Computed properties of CoAg3Au3In5 (P3m1)

CoAg3Au3In5 was modelled from PdNi3Au3In5 (P3m1; itself made from NiIn by substitution) by replacing Ni by Ag, then replacing Pd by Co.

Structure relaxed by r2SCAN in our DFT code. Relaxed separately: the hybrid HSE06 (our DFT code) and PBEsol (our DFT code).

Computing times, on virtual CPUs of a shared AMD EPYC server
Method | k-points | One run
r2SCAN (our DFT code) | 6×6×3 | 2.7 min on 1 CPU
r2SCAN (VASP) | 6×6×3 | not given
PBEsol (our DFT code) | 6×6×3 | 84 s on 1 CPU
r2SCAN (our DFT code, second run) | 6×6×3 | 2.1 min on 1 CPU
HSE06 (our DFT code) | 6×6×3 | 1.8 min on 12 CPUs
HSEsol (our DFT code) | 6×6×3 | 97 s on 12 CPUs
PBEsol+DMFT (w2dynamics) | 8×8×4 | not given
One run is the wall time to compute the 12-atom cell from scratch, at fixed geometry with those k-points, plus any analysis of its bands, orbitals and charges, which differs between methods. DMFT's k-points and times are for primitive cells, which can have fewer atoms, and one run covers its bands and all the iterations of its loop.

A machine-learned potential finds that this structure, once disturbed, distorts and gains at least 22 meV per atom. r2SCAN tends to overstate a metal's moments. HSE06 tends to make a metal's bands too wide and its moments too large, so a GGA is often nearer to measurement. The density of states is a broadened average over interpolated bands, and can be 20% or more from the value at the Fermi level itself. Bulk CoAg3Au3In5 was computed with parallel spins. At its relaxed geometry under PBEsol, the lower of two antiparallel starts ends about 20 meV per magnetic atom higher, and no other order was tried. That test may not hold for r2SCAN, which finds much larger moments. A review of the runs doubts the volume per atom, density of states, spin moment per atom and formation energy from r2SCAN (our DFT code), r2SCAN (our DFT code, second run) and HSEsol (our DFT code), as the run may have ended in a false, metastable or unconverged electronic or spin state.

Property | r2SCAN | HSE06 | PBEsol
Formation energy (eV/atom) | 0.042 | −0.016 | 0.072
Spin moment per atom (μB) | 0.17 | 0.22 | 0.13
Volume per atom (Å³) | 21.65 | 22.11 | 20.91
Density of states within 0.4 eV of E_F (states/eV per atom) | 0.46 | 0.37 | 0.62

It has no band gap in r2SCAN. It has none in HSE06 or HSEsol either. In VASP, r2SCAN gives a density of states within 0.4 eV of E_F of 0.61 states/eV per atom. Dynamical mean-field theory (PBEsol+DMFT in w2dynamics; U = 7.3 eV and J = 0.88 eV on Co d) describes the paramagnet at 600 K. Such results depend on U and J. The paramagnet is a metal whose carriers scatter off the localised d electrons of Co, so no mass enhancement is given. It has unscreened d moments of up to 1.9 μB.

At 0 K, the machine-learned potential PET-OMat-S finds a vibration that is very soft or unstable. In r2SCAN it is unstable against its elements.

Trigonal, P3m1 (No. 156), with a = 5.697 Å, c = 9.245 Å
Ag 3d (0.1690, 0.3379, 0.497)
Co 1b (1/3, 2/3, 0.248)
In 1a (0, 0, 0.252), 1c (2/3, 1/3, 0.085), 1b (1/3, 2/3, 0.752), 1a (0, 0, 0.753), 1c (2/3, 1/3, 0.400)
Au 3d (0.1685, 0.3371, 0.006)